Crystal record: Li2MgAg3 (P-3m1)

Li2MgAg3 was modelled from MgAg (Pm-3m) by replacing 66.7% of the Mg by Li in an ordered pattern.

How was it computed?
PBE: plane-wave DFT (VASP), gave the structure

Computing times, on virtual CPUs of a shared server
Method | k-points | Work | Runs | Total CPU time
PBE (VASP) | 9×9×7 | 4 cells of 6 atoms, relaxed, some with phonons, elastic constants and plasma energy | 85 | 13 h
This crystal was computed as one of a series. A total includes any relaxation, mostly from another method's geometry, and further runs for band edges, spin states, other properties or references, whose cells and meshes can differ.

PBE: This metal's shear constants change too much with the k-mesh or smearing to give. The plasma energy is the unscreened one, from the bands' slopes on the Fermi surface, which was sampled on a fine grid of its own, and not on the k-mesh. It is not the plasmon's energy, which is shifted by transitions between bands. Among metals that have been measured, Drude fits to optical data mostly come within 10% of such values for simple and noble metals. They are up to about 40% lower for transition metals and their compounds, and lower still for strongly correlated ones. The mean over directions is a root mean square. The product ρλ of resistivity and mean free path follows from the Fermi surface alone, which was sampled on a fine grid of its own, and not on the k-mesh. It assumes one mean free path λ for all electrons, and gives neither ρ nor λ by itself. The smaller it is, the less resistivity a thin film's or wire's surfaces add. As a guide to real films it is rough: among metals that have been measured, fits to resistivity against thickness match it for some, and are larger for most, at times tenfold. The mean over directions is a harmonic one.

What does the calculation predict?
Property | PBE
Formation energy (eV/atom) | −0.235
Volume per atom (Å³) | 16.96
Drude plasma energy (mean over directions), in eV | 7.28
Resistivity times mean free path, ρλ (mean over directions), in 10⁻¹⁶ Ω m² | 9.83

It has no band gap in PBE.

What is known of its stability?
At 0 K, PBE finds no imaginary vibration at the zone centre.

Where are the atoms?
The crystal is trigonal (P-3m1). Its primitive cell in POSCAR format:
Li2MgAg3
1.0
3.2372 0 3.2372
0 3.2372 3.2372
-3.2369 -3.2369 3.2369
Li Mg Ag
2 1 3
Direct
0.3333 0.3333 0.8258
0.6667 0.6667 0.1742
0 0 0.5
0 0 0
0.3333 0.3333 0.3167
0.6667 0.6667 0.6833